Relaxed structures: Ga2AlP3

In Ga2AlP3, one P atom in 15 (next to 1 Al and 3 Ga) was replaced by Se or Te. All runs used one cell of 30 atoms, in which the atoms and the lattice relaxed.

Ga2AlP3 (Cm), relaxed in PBE:
{"group": "Cm", "cell": {"a": 6.743, "b": 11.684, "c": 3.895, "beta": 125.26}, "sites": [["Al", "2a", 0.4996, 0.5, 0.9996], ["Ga", "4b", 0.0001, 0.3332, 0.0001], ["P", "2a", 0.251, 0.5, 0.2511], ["P", "4b", 0.2496, 0.1664, 0.2496]]}

Se substituting for P (next to 1 Al and 3 Ga) in Ga2AlP3 (Cm), 1 in 15, relaxed in PBE:
30
Lattice="-5.8573 5.8693 -2.754 5.8564 5.8722 2.7618 7.8148 -0.0042 -5.5279" pbc="T T T"
Ga 3.89 3.915 -5.533
Ga 3.91 7.835 -5.511
Ga 7.817 7.829 -5.519
Ga 7.655 3.921 -5.417
P 3.929 1.95 -4.169
P 7.807 9.79 -4.155
P 7.813 1.938 -4.134
P -0.003 5.86 -4.138
P 3.914 5.868 -4.148
P 7.811 5.889 -4.117
P 3.911 9.787 -4.141
Ga 1.957 1.81 -2.872
Ga 5.859 1.949 -2.755
Al -1.946 5.876 -2.764
Al 5.852 5.872 -2.763
Al 9.769 5.86 -2.761
Al 1.959 5.96 -2.821
Ga 1.968 9.776 -2.755
Ga 5.864 9.787 -2.771
P -1.984 3.923 -1.395
Se 1.953 3.916 -1.38
P 5.884 3.917 -1.401
P -1.953 7.81 -1.37
P 1.95 7.827 -1.373
P 5.836 7.826 -1.4
P 1.954 11.725 -1.362
Al 0.003 0.004 0.001
Ga 3.903 7.831 0.003
Ga 4.066 3.92 0.102
P 3.908 5.892 1.399

Te substituting for P (next to 1 Al and 3 Ga) in Ga2AlP3 (Cm), 1 in 15, relaxed in PBE:
30
Lattice="-5.8846 5.8966 -2.7676 5.8863 5.8968 2.7645 7.8546 0.0026 -5.5477" pbc="T T T"
Al 1.982 5.912 -8.3
Ga 3.885 3.937 -5.567
Ga 3.948 7.886 -5.55
Ga 7.867 7.855 -5.528
Ga 7.6 3.936 -5.375
P 3.952 1.954 -4.214
P -0.026 5.9 -4.172
P 3.944 5.91 -4.199
P 3.948 9.836 -4.164
P 7.835 9.839 -4.185
P 7.84 1.942 -4.119
P 7.842 5.924 -4.109
Ga 1.965 1.728 -2.951
Al 1.968 6.103 -2.923
Ga 5.864 1.963 -2.768
Al -1.957 5.903 -2.772
Al 5.863 5.901 -2.779
Al 9.834 5.877 -2.786
Ga 2.002 9.823 -2.773
Ga 5.898 9.832 -2.789
P -2.023 3.942 -1.402
Te 1.966 3.928 -1.384
P 5.945 3.94 -1.411
P -1.935 7.835 -1.365
P 1.964 7.886 -1.378
P 5.848 7.857 -1.425
P 1.968 11.763 -1.373
Ga 3.926 7.865 -0.001
Ga 4.189 3.935 0.161
P 3.95 5.927 1.412
